Mg5ZrTa3 (C2/c)

This crystal was derived from Mg5Zr4 (I4/mmm) by replacing 75% of the Zr by Ta in an ordered pattern, then rearranging the Zr and Ta atoms into a pattern of space group C2/c.

Method
We optimised the atoms and lattice with plane-wave r2SCAN in our DFT code, keeping the symmetry. We then ran the hybrid HSE06 (our DFT code) and MS-B86bl (VASP) on the result. For comparison we relaxed it with PBEsol (our DFT code).

Computing times, on virtual CPUs of a shared AMD EPYC server
Method | k-points | One run
r2SCAN (our DFT code) | 5×5×5 | 1.7 min on 2 CPUs
r2SCAN (VASP) | 5×5×5 | not given
PBEsol (our DFT code) | 5×5×5 | 2.2 min on 1 CPU
MS-B86bl (VASP) | 5×5×5 | not given
r2SCAN+SOC (our DFT code) | 5×5×5 | 1.8 min on 8 CPUs
HSE06 (our DFT code) | 5×5×5 | 2.3 min on 12 CPUs
One run is the wall time to compute the 18-atom cell from scratch, at fixed geometry with those k-points, plus any analysis of its bands, orbitals and charges, which differs between methods.

HSE06 tends to make a metal's bands too wide and its moments too large, so a GGA is often nearer to measurement. MS-B86bl is a meta-GGA “made simple”, meant for molecules on metals. The density of states is a broadened average over interpolated bands, and can be 20% or more from the value at the Fermi level itself.

Structure
Monoclinic, C2/c (No. 15), with a = 10.782 Å, b = 10.204 Å, c = 7.119 Å, β = 109.2°
Mg 4e (0, 0.4987, 1/4), 8f (0.3255, 0.1689, 0.403), 8f (0.1732, 0.3358, 0.077)
Zr 4e (0, 0.1615, 1/4)
Ta 4e (0, 0.1437, 3/4), 8f (0.1482, 0.0032, 0.574)

Properties
Formation energy (eV/atom): r2SCAN gives 0.141, PBEsol gives 0.153
Volume per atom (Å³): r2SCAN gives 20.54, PBEsol gives 20.16
Density of states within 0.4 eV of E_F (states/eV per atom): r2SCAN gives 0.54, HSE06 gives 0.42, PBEsol gives 0.60, MS-B86bl gives 0.59

It has no band gap in r2SCAN. It has none in HSE06 either. The machine-learned potential SevenNet-0 has no result, as it relaxes the crystal to another structure. The force field EAM has no result, as it relaxes the crystal to another structure.

Stability
In r2SCAN another ordering, of space group C2/m, lies 5 meV/atom lower.